Relaxed structures: ZnO

One point defect at a time was put into ZnO: O vacancy; Zn vacancy; H interstitial. The perfect cell has 32 atoms. Its lattice was held, and the atoms relaxed.

A neutral H interstitial in ZnO (Fm-3m), 32-atom cell, relaxed in PBE (VASP):
33
Lattice="0 -7.0844 -2.5047 0 0 7.5141 -6.1352 -3.5422 2.5047" pbc="T T T"
O -1.496 -6.22 -1.154
Zn 0 -5.114 -0.073
Zn -3.061 -5.317 0.021
Zn 0 0 0.037
O -3.068 -7.111 1.25
O -1.512 -4.413 1.25
O -4.587 -4.436 1.307
O 0 -1.726 1.353
Zn -1.707 -0.985 2.432
Zn -4.594 -6.184 2.506
Zn -1.579 -6.172 2.535
Zn -3.077 -3.556 2.506
Zn 0 -3.535 2.525
H 0 0.001 3.073
O -3.011 -5.346 3.741
O -4.624 -7.955 3.754
O 0 -5.297 3.811
O -1.558 -2.645 3.755
O -4.639 -2.678 3.855
O 0 0 4.062
Zn -4.429 -4.528 4.937
Zn -3.058 -7.098 5.011
Zn -1.517 -4.429 5.011
Zn -3.074 -1.775 5.03
Zn 0 -1.824 5.04
O 0 -3.477 6.246
O -4.578 -6.188 6.26
O -3.067 -3.569 6.259
O -1.548 -0.894 6.316
Zn -4.618 -7.971 7.516
Zn -4.556 -2.63 7.545
Zn -1.541 -2.642 7.515
O -3.124 -1.804 8.751
